Relaxed structures: Ga2Ge2O7

In Ga2Ge2O7, one Ge atom in 8 was replaced by Cr, In or Bi. All runs used one cell of 44 atoms, in which the atoms and the lattice relaxed.

Ga2Ge2O7 (P21/c), relaxed in r2SCAN+rVV10:
{"group": "P2_1/c", "cell": {"a": 4.973, "b": 9.65, "c": 5.547, "beta": 102.88}, "sites": [["Ga", "4e", 0.3423, 0.1845, 0.6545], ["Ge", "4e", 0.1571, 0.6044, 0.3224], ["O", "2a", 0, 0, 0], ["O", "4e", 0.1009, 0.2202, 0.3253], ["O", "4e", 0.3072, 0.5032, 0.1345], ["O", "4e", 0.4188, 0.7098, 0.5036]]}

Cr substituting for Ge in Ga2Ge2O7 (P21/c), 1 in 8, spin-polarized, relaxed in HSE06:
44
Lattice="-3.72 -0.0049 -5.4673 6.2734 0.0049 -5.4561 -0.0095 -9.7225 -0.0022" pbc="T T T"
O 1.845 -6.974 -9.961
Ge 1.532 -0.999 -9.969
O 2.644 -2.1 -9.152
Ga 0.419 -7.901 -9.054
Ge 2.933 -5.859 -9.144
O 0.561 -9.718 -8.978
O 4.022 -6.894 -8.191
O 1.92 -4.842 -8.2
O -0.201 -2.834 -8.177
O 3.245 -0.021 -7.384
O 1.168 -7.599 -7.258
Ga 3.399 -1.85 -7.325
Ge 0.891 -3.87 -7.23
Cr 2.301 -8.708 -6.422
O 1.993 -2.758 -6.415
Ga -0.232 -6.687 -6.34
Ga 4.79 -6.67 -6.305
O -0.081 -4.875 -6.244
O 4.933 -4.86 -6.229
O -1.62 -7.696 -5.477
O 1.248 -0.015 -5.513
O 3.407 -7.679 -5.45
O -0.841 -2.034 -5.442
O 4.157 -2.035 -5.444
O -2.366 -4.861 -4.678
O 2.621 -4.852 -4.686
Ga -2.229 -3.052 -4.603
Ga 2.763 -3.043 -4.589
O 0.544 -6.974 -4.515
Ge 0.254 -0.995 -4.502
Ge 1.642 -5.86 -3.704
O 1.365 -2.096 -3.688
Ga -0.856 -7.895 -3.596
O -0.72 -9.708 -3.509
O 0.618 -4.851 -2.764
O 2.721 -6.891 -2.747
O -1.475 -2.835 -2.715
Ga 2.131 -1.812 -1.863
O 1.989 -0.003 -1.95
O -0.089 -7.609 -1.774
Ge -0.374 -3.866 -1.771
Ge 1.008 -8.723 -0.961
O 0.731 -2.759 -0.96
O -0.01 -0.012 -0.023

Cr substituting for Ge in Ga2Ge2O7 (P21/c), 1 in 8, spin-polarized, relaxed in PBEsol:
44
Lattice="-3.7427 -0.0082 -5.4652 6.2548 -0.0009 -5.4153 -0.0072 -9.7021 -0.0098" pbc="T T T"
O 1.819 -7.007 -9.927
Ge 1.485 -1.017 -9.936
Ge 2.909 -5.877 -9.109
O 2.626 -2.101 -9.117
Ga 0.375 -7.917 -9.009
O 0.519 -0.038 -8.899
O 1.942 -4.79 -8.179
O -0.219 -2.825 -8.175
O 3.978 -6.916 -8.113
O 3.229 -9.705 -7.367
Ga -1.599 -1.795 -7.317
Ga 3.376 -1.841 -7.291
O 1.158 -7.547 -7.248
Ge 0.866 -3.863 -7.199
Cr 2.288 -8.668 -6.403
O 1.952 -2.728 -6.369
Ga -0.262 -6.675 -6.307
Ga 4.769 -6.65 -6.254
O -0.123 -4.855 -6.198
O 4.921 -4.836 -6.136
O 1.147 -9.697 -5.578
O 6.135 -0.008 -5.546
O -1.663 -7.673 -5.425
O 3.376 -7.66 -5.388
O -0.848 -2.051 -5.445
O 4.148 -2.069 -5.429
O -2.348 -4.9 -4.713
O 2.643 -4.887 -4.689
Ga -2.232 -3.081 -4.598
Ga 2.75 -3.068 -4.568
O 0.549 -7.012 -4.518
Ge 0.239 -0.997 -4.489
Ge 1.627 -5.868 -3.692
O 1.366 -2.091 -3.664
Ga -0.866 -7.898 -3.573
O -0.734 -0.016 -3.448
O 0.536 -4.811 -2.869
O 2.69 -6.9 -2.692
O -1.48 -2.82 -2.728
O 2.013 -9.671 -1.96
O -0.06 -7.532 -1.788
Ge -0.378 -3.852 -1.764
Ge 1.004 -8.69 -0.961
O 0.742 -2.748 -0.949

Cr substituting for Ge in Ga2Ge2O7 (P21/c), 1 in 8, spin-polarized, relaxed in r2SCAN:
44
Lattice="-3.7322 -0.0056 -5.4503 6.2548 0.0045 -5.4125 -0.0098 -9.6961 -0.0033" pbc="T T T"
O 1.825 -6.979 -9.908
Ge 1.504 -1.006 -9.913
Ge 2.907 -5.857 -9.091
O 2.617 -2.108 -9.099
Ga 0.384 -7.892 -8.994
O 0.543 -0.013 -8.9
O 1.893 -4.823 -8.167
O -0.214 -2.821 -8.155
O 3.983 -6.885 -8.112
O 3.249 0 -7.363
Ga 3.383 -1.831 -7.288
O 1.149 -7.548 -7.224
Ge 0.87 -3.851 -7.188
Cr 2.286 -8.667 -6.392
O 1.974 -2.738 -6.375
Ga -0.26 -6.656 -6.294
Ga 4.765 -6.638 -6.247
O -0.108 -4.842 -6.188
O 4.909 -4.827 -6.153
O 1.213 -0.027 -5.521
O -1.647 -7.671 -5.429
O 3.382 -7.649 -5.386
O -0.847 -2.035 -5.434
O 4.148 -2.035 -5.421
O -2.361 -4.874 -4.68
O 2.618 -4.862 -4.675
Ga -2.231 -3.061 -4.595
Ga 2.758 -3.05 -4.568
O 0.539 -6.982 -4.497
Ge 0.243 -1.001 -4.48
Ge 1.628 -5.855 -3.685
O 1.356 -2.101 -3.664
Ga -0.872 -7.886 -3.566
O -0.721 -0.004 -3.465
O 0.579 -4.842 -2.776
O 2.695 -6.877 -2.7
O -1.474 -2.822 -2.723
O 1.988 -9.675 -1.959
Ga 2.135 -1.79 -1.856
O -0.088 -7.565 -1.767
Ge -0.38 -3.846 -1.761
Ge 1.005 -8.688 -0.956
O 0.732 -2.744 -0.954
O -0.021 -0.02 -0.044

In substituting for Ge in Ga2Ge2O7 (P21/c), 1 in 8, spin-polarized, relaxed in HSE06:
44
Lattice="-3.7396 0.0633 -5.4353 6.3348 0.0466 -5.4436 0.0154 -9.8772 0.1024" pbc="T T T"
O 1.978 -6.967 -9.887
Ge 1.634 -0.852 -9.848
Ge 2.998 -5.84 -9.033
O 2.751 -1.961 -9.036
O 1.034 -9.556 -8.623
O 1.936 -4.685 -8.29
O 4.061 -6.94 -8.093
O -0.187 -2.73 -8.048
O 1.107 -7.273 -7.275
Ge 0.901 -3.858 -7.185
Ga 3.478 -1.975 -7.179
Ga -1.643 -1.787 -7.184
O 3.785 -0.131 -7.208
In 2.201 -8.748 -6.534
Ga -0.352 -6.629 -6.303
O 2.087 -2.866 -6.316
Ga 4.881 -6.736 -6.212
O -0.12 -4.823 -6.214
O 4.983 -4.914 -6.137
O 1.344 -0.316 -5.601
O -1.657 -7.736 -5.41
O 3.535 -7.717 -5.338
O -0.892 -2.055 -5.341
O 4.148 -1.915 -5.241
O -2.315 -4.902 -4.561
O 0.526 -7.016 -4.527
O 2.649 -4.849 -4.529
Ga -2.243 -3.086 -4.503
Ge 0.272 -1.001 -4.487
Ga 2.756 -3.028 -4.442
Ge 1.621 -5.919 -3.675
Ga -0.837 -7.946 -3.561
Ga 4.183 -7.852 -3.559
O 1.305 -2.139 -3.571
O -0.689 -9.763 -3.507
O 2.603 -7.008 -2.705
O 0.527 -4.989 -2.728
O -1.489 -2.938 -2.613
O 2.013 -0.033 -1.93
O -0.096 -7.76 -1.722
Ge -0.377 -3.977 -1.698
Ge 1.008 -8.873 -0.907
O 0.714 -2.87 -0.878
O -0.001 -0.097 -0.11

In substituting for Ge in Ga2Ge2O7 (P21/c), 1 in 8, spin-polarized, relaxed in PBEsol:
44
Lattice="-3.7792 0.0465 -5.4477 6.267 0.0184 -5.3635 0.0276 -9.8333 0.0644" pbc="T T T"
O 1.887 -7.029 -9.861
Ge 1.558 -0.915 -9.816
Ge 2.882 -5.89 -8.969
O 2.64 -2.051 -8.978
O 0.965 -9.583 -8.605
O 1.878 -4.648 -8.267
O 3.929 -7.003 -7.992
O -0.26 -2.726 -8.043
O 1.087 -7.257 -7.285
Ga 3.447 -1.91 -7.163
Ga -1.699 -1.755 -7.184
Ge 0.847 -3.822 -7.138
O 3.829 -0.118 -7.137
In 2.263 -8.75 -6.637
Ga -0.35 -6.623 -6.263
O 1.999 -2.762 -6.267
Ga 4.796 -6.718 -6.136
O -0.153 -4.805 -6.14
O 4.883 -4.893 -6.045
O 1.032 -0.087 -5.577
O -1.688 -7.721 -5.393
O -0.94 -2.092 -5.36
O 3.419 -7.669 -5.263
O 4.128 -1.979 -5.215
O -2.322 -4.967 -4.605
O 0.513 -7.06 -4.518
O 2.641 -4.88 -4.539
Ga -2.296 -3.144 -4.524
Ge 0.19 -1.05 -4.454
Ga 2.74 -3.058 -4.422
Ge 1.598 -5.938 -3.662
Ga -0.884 -7.941 -3.558
O 1.281 -2.144 -3.563
Ga 4.109 -7.877 -3.507
O -0.791 -9.787 -3.446
O 0.414 -5.004 -2.814
O -1.478 -2.906 -2.673
O 2.56 -7.007 -2.623
O 2.047 -9.818 -1.952
O -0.111 -7.709 -1.744
Ge -0.396 -3.958 -1.723
Ge 1.038 -8.811 -0.952
O 0.721 -2.876 -0.89
O 0.138 -0.196 -0.124

In substituting for Ge in Ga2Ge2O7 (P21/c), 1 in 8, spin-polarized, relaxed in r2SCAN:
44
Lattice="-3.7585 0.0608 -5.4296 6.2746 0.0315 -5.3747 0.0283 -9.8352 0.0893" pbc="T T T"
O 1.909 -6.981 -9.836
Ge 1.58 -0.882 -9.79
Ge 2.915 -5.853 -8.963
O 2.68 -1.999 -8.969
O 1.001 -9.542 -8.564
O 1.871 -4.655 -8.264
O 3.951 -6.966 -7.996
O -0.229 -2.71 -8.025
O 1.074 -7.229 -7.251
Ga -1.679 -1.759 -7.169
Ge 0.859 -3.821 -7.14
Ga 3.451 -1.931 -7.141
O 3.829 -0.118 -7.135
In 2.228 -8.723 -6.601
O 2.037 -2.814 -6.271
Ga -0.369 -6.598 -6.25
O -0.15 -4.788 -6.151
Ga 4.81 -6.711 -6.134
O 4.9 -4.889 -6.06
O 1.265 -0.206 -5.524
O -1.683 -7.711 -5.377
O 3.451 -7.682 -5.27
O -0.91 -2.053 -5.345
O 4.122 -1.94 -5.202
O -2.305 -4.928 -4.563
O 0.502 -7.019 -4.502
O 2.638 -4.862 -4.509
Ga -2.254 -3.106 -4.506
Ge 0.234 -1.015 -4.455
Ga 2.733 -3.041 -4.415
Ge 1.598 -5.923 -3.651
O -0.76 -9.763 -3.462
Ga -0.872 -7.931 -3.542
Ga 4.116 -7.85 -3.506
O 1.272 -2.15 -3.548
O 0.475 -4.987 -2.745
O 2.555 -6.999 -2.639
O -1.473 -2.913 -2.64
O 2.01 -0.004 -1.974
O -0.111 -7.721 -1.725
Ge -0.388 -3.954 -1.701
Ge 1.02 -8.821 -0.925
O 0.716 -2.866 -0.872
O 0.071 -0.141 -0.109

Bi substituting for Ge in Ga2Ge2O7 (P21/c), 1 in 8, spin-polarized, relaxed in HSE06:
44
Lattice="-3.7557 -0.0714 -5.4309 6.3858 0.1089 -5.4549 -0.1756 -9.8495 -0.0079" pbc="T T T"
Ge 1.565 -0.945 -9.983
O 1.986 -7.06 -9.918
Ge 2.985 -5.874 -9.104
O 2.58 -2.116 -9.133
Ga 0.481 -7.84 -8.995
O 1.845 -4.895 -8.255
O 4.125 -6.843 -8.153
O -0.246 -2.882 -8.101
O 3.345 -0.041 -7.434
Ga 3.399 -1.853 -7.325
O 1.106 -7.627 -7.2
Ge 0.889 -3.929 -7.193
O 2.05 -2.844 -6.413
Ge -2.814 -8.911 -6.333
Ga -0.341 -6.747 -6.324
Ga 4.901 -6.591 -6.3
O -0.063 -4.944 -6.187
O 5.012 -4.785 -6.169
Bi 2.195 -8.912 -5.982
O 0.718 -0.323 -5.93
O -1.682 -7.841 -5.441
O -1.022 -2.178 -5.356
O 4.162 -1.941 -5.417
O -3.628 -0.135 -5.385
O 3.478 -7.335 -5.339
O -2.462 -4.976 -4.671
O 2.567 -4.815 -4.607
Ga -2.406 -3.172 -4.583
Ga 2.793 -3.019 -4.563
O 0.543 -7.113 -4.506
Ge 0.102 -1.107 -4.507
O 4.092 -9.598 -3.79
Ge 1.589 -5.892 -3.71
O 1.36 -2.065 -3.714
Ga -0.911 -8.011 -3.563
O -0.822 -9.828 -3.466
O 0.415 -4.998 -2.815
O 2.68 -6.878 -2.719
O -1.597 -2.933 -2.718
O 1.996 -0.013 -1.951
Ge -0.456 -3.928 -1.793
Ga 2.087 -1.822 -1.839
O -0.149 -7.733 -1.737
O 0.655 -2.811 -1.018

Bi substituting for Ge in Ga2Ge2O7 (P21/c), 1 in 8, spin-polarized, relaxed in PBEsol:
44
Lattice="-3.7675 -0.0843 -5.4222 6.3625 0.1183 -5.416 -0.1973 -9.8347 -0.0168" pbc="T T T"
Ge 1.541 -0.955 -9.955
O 1.971 -7.104 -9.905
Ge 2.94 -5.883 -9.073
O 2.516 -2.165 -9.085
Ga 0.445 -7.827 -8.95
O 1.727 -4.914 -8.29
O 4.065 -6.848 -8.08
O -0.263 -2.854 -8.091
O 3.297 -0.018 -7.451
Ga 3.371 -1.831 -7.309
O 1.102 -7.591 -7.178
Ge 0.857 -3.919 -7.163
O 2.026 -2.828 -6.382
Ge -2.827 -8.891 -6.318
Ga -0.354 -6.73 -6.285
Ga 4.851 -6.55 -6.253
O -0.095 -4.917 -6.113
O 4.952 -4.735 -6.099
Bi 2.173 -8.903 -5.917
O 0.642 -0.266 -5.903
O -1.705 -7.819 -5.395
O -1.03 -2.2 -5.369
O 4.149 -1.938 -5.423
O 3.412 -7.253 -5.269
O -3.538 -0.208 -5.345
O -2.463 -5.012 -4.699
O 2.572 -4.815 -4.594
Ga -2.419 -3.199 -4.59
O 0.552 -7.159 -4.5
Ga 2.784 -3.012 -4.543
Ge 0.066 -1.106 -4.483
O 4.006 -9.572 -3.829
Ge 1.576 -5.894 -3.699
O 1.338 -2.071 -3.691
Ga -0.936 -8.024 -3.54
O -0.883 -9.85 -3.388
O 0.312 -5.046 -2.853
O -1.597 -2.914 -2.752
O 2.642 -6.882 -2.661
O 2.021 0.034 -1.987
Ge -0.471 -3.923 -1.798
Ga 2.075 -1.785 -1.833
O -0.169 -7.707 -1.733
O 0.648 -2.801 -1.02

Bi substituting for Ge in Ga2Ge2O7 (P21/c), 1 in 8, spin-polarized, relaxed in r2SCAN:
44
Lattice="-3.7647 -0.0827 -5.41 6.368 0.1069 -5.4108 -0.1851 -9.8144 -0.0225" pbc="T T T"
O 1.968 -7.074 -9.873
Ge 1.548 -0.961 -9.929
Ge 2.956 -5.878 -9.056
O 2.546 -2.153 -9.085
Ga 0.457 -7.831 -8.933
O 1.799 -4.887 -8.239
O 4.085 -6.837 -8.08
O -0.254 -2.864 -8.082
O 3.303 -0.03 -7.435
Ga 3.386 -1.841 -7.304
O 1.105 -7.583 -7.16
Ge 0.87 -3.912 -7.159
O 2.033 -2.825 -6.381
Ge -2.821 -8.878 -6.316
Ga -0.353 -6.722 -6.276
Ga 4.867 -6.561 -6.247
O -0.085 -4.914 -6.135
O 4.973 -4.75 -6.107
Bi 2.175 -8.899 -5.93
O 0.642 -0.284 -5.908
O -1.698 -7.82 -5.398
O -1.03 -2.19 -5.357
O 4.154 -1.93 -5.41
O -3.598 -0.167 -5.356
O 3.443 -7.292 -5.278
O -2.462 -4.998 -4.684
O 2.567 -4.813 -4.586
Ga -2.411 -3.191 -4.586
O 0.54 -7.12 -4.485
Ga 2.792 -3.015 -4.549
Ge 0.074 -1.113 -4.486
O 4.065 -9.578 -3.763
Ge 1.58 -5.886 -3.689
O 1.351 -2.062 -3.705
Ga -0.931 -8.006 -3.537
O -0.857 -9.827 -3.419
O 0.37 -5.001 -2.827
O 2.655 -6.867 -2.672
O -1.595 -2.922 -2.738
O 2 0.015 -1.974
Ge -0.466 -3.914 -1.792
Ga 2.081 -1.796 -1.844
O -0.156 -7.694 -1.734
O 0.65 -2.796 -1.025

Bi substituting for Ge in Ga2Ge2O7 (P21/c), 1 in 8, spin-polarized, relaxed in r2SCAN+rVV10:
44
Lattice="-3.7668 -0.0914 -5.3872 6.3338 0.1019 -5.3615 -0.1891 -9.7642 -0.0362" pbc="T T T"
Ge 1.527 -0.978 -9.87
O 1.929 -7.072 -9.818
Ge 2.914 -5.875 -9.002
O 2.511 -2.18 -9.031
Ga 0.423 -7.818 -8.864
O 1.758 -4.874 -8.202
O -0.262 -2.845 -8.056
O 4.032 -6.82 -8.008
O 3.252 -0.016 -7.416
Ga 3.368 -1.823 -7.277
O 1.092 -7.537 -7.111
Ge 0.851 -3.886 -7.118
Ge -2.822 -8.828 -6.297
O 2.012 -2.798 -6.345
Ga -0.369 -6.683 -6.225
Ga 4.815 -6.525 -6.19
O -0.104 -4.877 -6.082
O 4.925 -4.714 -6.046
Bi 2.147 -8.868 -5.885
O 0.585 -0.25 -5.873
O -1.713 -7.784 -5.357
O -1.032 -2.192 -5.352
O 4.143 -1.92 -5.397
O -3.562 -0.192 -5.323
O 3.393 -7.256 -5.22
O -2.463 -5.008 -4.692
O 2.556 -4.802 -4.566
Ga -2.407 -3.202 -4.587
O 0.532 -7.112 -4.457
Ga 2.787 -3.007 -4.532
Ge 0.053 -1.118 -4.459
O 4.033 -9.55 -3.735
Ge 1.567 -5.872 -3.668
O 1.343 -2.055 -3.694
Ga -0.949 -7.987 -3.509
O -0.692 -0.044 -3.342
O 0.338 -4.992 -2.829
O -1.584 -2.907 -2.755
O 2.629 -6.84 -2.629
O 1.806 -9.721 -2.027
Ge -0.47 -3.892 -1.79
Ga 2.077 -1.767 -1.847
O -0.169 -7.646 -1.726
O 0.65 -2.777 -1.032
